Relaxed structures: In5Ga2P5As2

In In5Ga2P5As2, one In atom in 15 (site 1 of 5) was replaced by Zn, Sn or Hg. All runs used one cell of 42 atoms, in which the atoms and the lattice relaxed.

Zn substituting for In (site 1 of 5) in In5Ga2P5As2 (Cm), 1 in 15, relaxed in r2SCAN:
42
Lattice="6.1604 3.5581 0.0083 6.1591 -3.556 0.0165 2.0057 -1.158 -23.5464" pbc="T T T"
P 4.074 0.02 -22.829
P 8.174 0.03 -22.82
P 12.275 0.021 -22.811
In 4.076 0.018 -20.28
In 8.18 0.024 -20.271
In 12.283 0.02 -20.263
P 4.07 -2.349 -19.369
P 8.176 -2.349 -19.369
P 6.124 1.208 -19.369
In 4.078 -2.354 -16.828
In 8.183 -2.353 -16.826
In 6.131 1.203 -16.828
P 2.022 -1.166 -15.944
P 6.129 -1.167 -15.932
P 10.234 -1.166 -15.927
Ga 2.026 -1.169 -13.588
Ga 6.133 -1.17 -13.575
Ga 10.239 -1.169 -13.571
As 4.076 0.019 -12.801
As 8.185 0.02 -12.792
As 12.29 0.017 -12.784
In 4.076 0.018 -10.155
In 8.187 0.019 -10.147
In 12.291 0.016 -10.139
P 4.079 -2.35 -9.262
P 8.176 -2.349 -9.254
P 6.128 1.2 -9.262
In 4.139 -2.331 -6.709
In 8.149 -2.333 -6.7
In 6.143 1.138 -6.709
As 10.242 -1.169 -5.722
As 8.189 2.386 -5.731
As 6.136 -1.171 -5.554
In 10.265 -1.182 -3.069
In 8.211 2.373 -3.077
Zn 6.161 -1.185 -3.044
P 6.153 -3.436 -2.334
P 4.201 -0.054 -2.345
P 8.107 -0.053 -2.334
Ga 0.011 0.003 -0.006
Ga 4.128 -0.011 0.003
Ga 8.216 -0.01 0.011

Zn substituting for In (site 1 of 5) in In5Ga2P5As2 (Cm), 1 in 15, relaxed in PBEsol:
42
Lattice="6.1352 3.5433 0.0098 6.1344 -3.5417 0.0198 1.9882 -1.1474 -23.4378" pbc="T T T"
P 4.047 0.025 -22.727
P 8.132 0.035 -22.715
P 12.216 0.027 -22.706
In 4.051 0.024 -20.189
In 8.137 0.029 -20.178
In 12.224 0.025 -20.168
P 4.044 -2.334 -19.283
P 8.134 -2.334 -19.283
P 6.089 1.208 -19.284
In 4.055 -2.34 -16.754
In 8.144 -2.34 -16.751
In 6.1 1.201 -16.754
P 2.006 -1.157 -15.876
P 6.097 -1.158 -15.862
P 10.185 -1.158 -15.856
Ga 2.013 -1.162 -13.525
Ga 6.104 -1.162 -13.509
Ga 10.192 -1.161 -13.505
As 4.054 0.021 -12.74
As 8.147 0.023 -12.729
As 12.235 0.019 -12.719
In 4.056 0.021 -10.105
In 8.15 0.022 -10.095
In 12.237 0.018 -10.085
P 4.059 -2.337 -9.215
P 8.139 -2.337 -9.206
P 6.099 1.197 -9.215
In 4.124 -2.319 -6.675
In 8.112 -2.322 -6.666
In 6.116 1.13 -6.675
As 10.199 -1.163 -5.687
As 8.153 2.377 -5.697
As 6.109 -1.165 -5.508
In 8.178 2.363 -3.054
Zn 6.136 -1.181 -3.019
In 10.223 -1.178 -3.044
P 6.128 -3.418 -2.324
P 4.188 -0.056 -2.337
P 8.069 -0.055 -2.324
Ga 0.011 0.001 -0.001
Ga 4.109 -0.011 0.009
Ga 8.184 -0.009 0.018

Sn substituting for In (site 1 of 5) in In5Ga2P5As2 (Cm), 1 in 15, relaxed in r2SCAN:
42
Lattice="6.2097 3.5893 0.0018 6.2061 -3.5831 0.0036 2.0585 -1.1885 -23.6625" pbc="T T T"
Ga 2.064 -1.181 -23.534
Ga 6.213 -1.196 -23.533
Ga 10.332 -1.193 -23.53
P 6.203 -3.578 -22.892
P 4.131 0.006 -22.895
P 8.271 0.004 -22.892
In 6.204 -3.578 -20.317
In 4.131 0.006 -20.319
In 8.272 0.003 -20.317
P 4.131 -2.385 -19.448
P 8.271 -2.384 -19.437
P 6.202 1.203 -19.448
In 4.13 -2.385 -16.89
In 8.269 -2.383 -16.881
In 6.201 1.203 -16.89
P 6.197 -1.186 -16.019
P 10.339 -1.184 -16.014
P 8.27 2.398 -16.016
Ga 2.06 -1.19 -13.654
Ga 6.198 -1.187 -13.656
Ga 10.338 -1.185 -13.65
As 6.197 -3.577 -12.895
As 4.128 0.008 -12.895
As 8.267 0.009 -12.895
In 6.199 -3.577 -10.259
In 4.13 0.007 -10.26
In 8.268 0.007 -10.259
P 8.267 -2.381 -9.361
P 6.199 1.205 -9.368
P 10.337 1.206 -9.366
In 8.284 -2.391 -6.823
In 6.202 1.221 -6.831
In 10.325 1.195 -6.829
As 6.196 -1.186 -5.835
As 10.339 -1.186 -5.803
As 8.271 2.398 -5.805
In 2.073 -1.197 -3.184
Sn 6.214 -1.196 -3.174
In 10.35 -1.193 -3.18
P 4.141 0.001 -2.268
P 8.284 0.006 -2.264
P 12.418 0 -2.262

Sn substituting for In (site 1 of 5) in In5Ga2P5As2 (Cm), 1 in 15, relaxed in PBEsol:
42
Lattice="6.1849 3.5766 0.0022 6.18 -3.568 0.0045 2.0471 -1.1818 -23.5609" pbc="T T T"
Ga 2.052 -1.173 -23.424
Ga 6.185 -1.188 -23.424
Ga 10.286 -1.185 -23.42
P 6.172 -3.561 -22.794
P 4.111 0.009 -22.796
P 8.233 0.009 -22.794
In 6.175 -3.562 -20.23
In 4.112 0.008 -20.232
In 8.236 0.007 -20.23
P 8.233 -2.371 -19.355
P 6.174 1.201 -19.366
P 10.295 1.203 -19.364
In 4.111 -2.374 -16.82
In 8.233 -2.371 -16.81
In 6.175 1.2 -16.82
P 6.169 -1.179 -15.955
P 8.235 2.391 -15.951
P 10.295 -1.177 -15.949
Ga 2.051 -1.185 -13.595
Ga 6.171 -1.181 -13.596
Ga 10.295 -1.178 -13.59
As 6.17 -3.561 -12.84
As 4.11 0.01 -12.84
As 8.232 0.011 -12.84
In 6.173 -3.562 -10.214
In 4.113 0.008 -10.215
In 8.235 0.009 -10.214
P 4.11 -2.373 -9.329
P 8.232 -2.37 -9.32
P 6.173 1.201 -9.329
In 8.249 -2.38 -6.795
In 6.178 1.218 -6.804
In 10.282 1.191 -6.802
As 6.169 -1.179 -5.807
As 10.297 -1.178 -5.776
As 8.237 2.391 -5.778
In 2.064 -1.191 -3.168
Sn 6.187 -1.19 -3.157
In 10.307 -1.186 -3.164
P 4.121 0.003 -2.253
P 8.25 0.009 -2.249
P 12.366 0.001 -2.246

Hg substituting for In (site 1 of 5) in In5Ga2P5As2 (Cm), 1 in 15, relaxed in r2SCAN:
42
Lattice="6.1796 3.5689 0.0001 6.1772 -3.5647 0.0013 2.0565 -1.1844 -23.6883" pbc="T T T"
Ga 6.167 -1.179 -23.633
Ga 10.308 -1.177 -23.632
Ga 8.238 2.37 -23.633
P 6.184 -3.558 -22.919
P 4.111 0.008 -22.921
P 8.237 -0.004 -22.92
In 6.18 -3.561 -20.365
In 4.116 0.005 -20.367
In 8.237 0.001 -20.366
P 4.117 -2.374 -19.474
P 8.236 -2.373 -19.464
P 6.178 1.193 -19.474
In 4.117 -2.374 -16.928
In 8.237 -2.373 -16.92
In 6.178 1.194 -16.929
P 6.176 -1.184 -16.041
P 10.297 -1.182 -16.039
P 8.237 2.382 -16.04
Ga 2.057 -1.186 -13.684
Ga 6.176 -1.184 -13.685
Ga 10.296 -1.182 -13.683
As 6.175 -3.561 -12.903
As 4.117 0.004 -12.903
As 8.235 0.005 -12.903
In 6.175 -3.558 -10.259
In 4.119 0.003 -10.26
In 8.232 0.004 -10.259
P 8.236 -2.374 -9.368
P 6.175 1.198 -9.37
P 10.291 1.194 -9.369
In 4.147 -2.357 -6.818
In 8.206 -2.355 -6.816
In 6.178 1.159 -6.818
As 2.056 -1.186 -5.804
As 10.294 -1.183 -5.803
As 6.174 -1.184 -5.742
In 2.059 -1.188 -3.147
In 10.297 -1.186 -3.146
Hg 6.181 -1.187 -3.047
P 4.109 0.005 -2.292
P 8.244 0.008 -2.291
P 12.354 -0.006 -2.291

Hg substituting for In (site 1 of 5) in In5Ga2P5As2 (Cm), 1 in 15, relaxed in PBEsol:
42
Lattice="6.1542 3.5522 0.0018 6.1538 -3.5515 0.0044 2.0395 -1.1753 -23.5749" pbc="T T T"
Ga 6.135 -1.171 -23.514
Ga 10.259 -1.17 -23.512
Ga 8.196 2.363 -23.515
P 6.152 -3.54 -22.811
P 4.086 0.012 -22.815
P 8.196 -0.001 -22.812
In 6.148 -3.543 -20.269
In 4.091 0.009 -20.272
In 8.196 0.004 -20.27
P 4.093 -2.361 -19.384
P 8.196 -2.36 -19.372
P 6.144 1.191 -19.384
In 4.095 -2.362 -16.851
In 6.147 1.19 -16.851
In 8.199 -2.362 -16.841
P 6.145 -1.178 -15.967
P 10.25 -1.177 -15.964
P 8.198 2.372 -15.966
Ga 6.147 -1.179 -13.616
Ga 10.251 -1.178 -13.612
Ga 8.199 2.372 -13.615
As 6.147 -3.546 -12.837
As 4.095 0.005 -12.839
As 8.198 0.004 -12.837
In 6.147 -3.544 -10.204
In 4.098 0.004 -10.206
In 8.196 0.003 -10.204
P 8.2 -2.364 -9.317
P 6.147 1.192 -9.321
P 10.247 1.188 -9.319
In 4.131 -2.345 -6.782
In 8.17 -2.346 -6.778
In 6.15 1.151 -6.783
As 2.046 -1.181 -5.771
As 10.252 -1.179 -5.766
As 6.147 -1.179 -5.693
In 2.05 -1.183 -3.125
In 10.256 -1.182 -3.121
Hg 6.154 -1.182 -3.034
P 4.099 0.001 -2.284
P 8.204 0.001 -2.281
P 12.306 0.001 -2.279
